Relaxed structures: ZrMo2O8

The amount of As in ZrMo2O8 was varied, by putting it in place of one Mo atom in cells of 33 and 22 atoms. In each cell the atoms and the lattice relaxed.

As substituting for Mo in ZrMo2O8 (P-3m1), 16.7% As, spin-polarized, relaxed in r2SCAN+D3(BJ):
{"group": "R3", "cell": {"a": 10.147, "c": 17.291}, "sites": [["As", "3a", 0, 0, 0.4279], ["Mo", "3a", 0, 0, 0.1027], ["Mo", "3a", 0, 0, 0.7694], ["Mo", "9b", 0.0008, 0.3379, 0.2321], ["O", "3a", 0, 0, 0.201], ["O", "3a", 0, 0, 0.5261], ["O", "3a", 0, 0, 0.8678], ["O", "9b", 0.0007, 0.4965, 0.6003], ["O", "9b", 0.0008, 0.5042, 0.2658], ["O", "9b", 0.0019, 0.8341, 0.0698], ["O", "9b", 0.0037, 0.8454, 0.3977], ["O", "9b", 0.0047, 0.3375, 0.4672], ["O", "9b", 0.1674, 0.1656, 0.7362], ["O", "9b", 0.1684, 0.338, 0.2638], ["Zr", "9b", 0.0048, 0.6668, 0.002]]}

As substituting for Mo in ZrMo2O8 (P-3m1), 16.7% As, spin-polarized, relaxed in rVV10:
{"group": "R3", "cell": {"a": 10.27, "c": 17.12}, "sites": [["As", "3a", 0, 0, 0.7645], ["Mo", "3a", 0, 0, 0.1039], ["Mo", "3a", 0, 0, 0.4376], ["Mo", "9b", 0.001, 0.3383, 0.5638], ["O", "3a", 0, 0, 0.2046], ["O", "3a", 0, 0, 0.5381], ["O", "3a", 0, 0, 0.8649], ["O", "9b", 0.0006, 0.4966, 0.932], ["O", "9b", 0.0023, 0.8341, 0.4044], ["O", "9b", 0.0031, 0.8441, 0.7323], ["O", "9b", 0.005, 0.3368, 0.7966], ["O", "9b", 0.1625, 0.8292, 0.9314], ["O", "9b", 0.1673, 0.6681, 0.737], ["O", "9b", 0.1683, 0.3376, 0.5961], ["Zr", "9b", 0.0054, 0.667, 0.3353]]}

As substituting for Mo in ZrMo2O8 (P-3m1), 25% As, spin-polarized, relaxed in r2SCAN+D3(BJ):
22
Lattice="5.8442 0 0 -2.9221 5.0613 0 0 0 11.3891" pbc="T T T"
Zr 0 0 0.176
O 0 1.775 1.236
O -1.385 4.174 1.236
O 1.385 4.174 1.236
As 0 3.374 1.731
O 2.922 1.687 2.133
O 0 3.374 3.433
Mo 2.922 1.687 3.825
O 1.46 0.843 4.408
O 4.384 0.843 4.408
O 2.922 3.376 4.408
Zr 0 0 5.619
O 0 1.692 6.805
O -1.457 4.215 6.805
O 1.457 4.215 6.805
Mo 0 3.374 7.398
O 2.922 1.687 8.061
O 0 3.374 9.096
Mo 2.922 1.687 9.764
O 1.457 0.841 10.334
O 4.387 0.841 10.334
O 2.922 3.379 10.334

As substituting for Mo in ZrMo2O8 (P-3m1), 25% As, spin-polarized, relaxed in rVV10:
22
Lattice="5.9125 0 0 -2.9562 5.1203 0 0 0 11.3626" pbc="T T T"
Zr 0 0 0.165
O 0 1.785 1.234
O -1.41 4.228 1.234
O 1.41 4.228 1.234
As 0 3.414 1.759
O 2.956 1.707 2.094
O 0 3.414 3.481
Mo 2.956 1.707 3.809
O 1.476 0.852 4.398
O 4.436 0.852 4.398
O 2.956 3.416 4.398
Zr 0 0 5.614
O 0 1.709 6.811
O -1.476 4.266 6.811
O 1.476 4.266 6.811
Mo 0 3.414 7.404
O 2.956 1.707 7.981
O 0 3.414 9.125
Mo 2.956 1.707 9.708
O 1.472 0.85 10.28
O 4.44 0.85 10.28
O 2.956 3.42 10.28
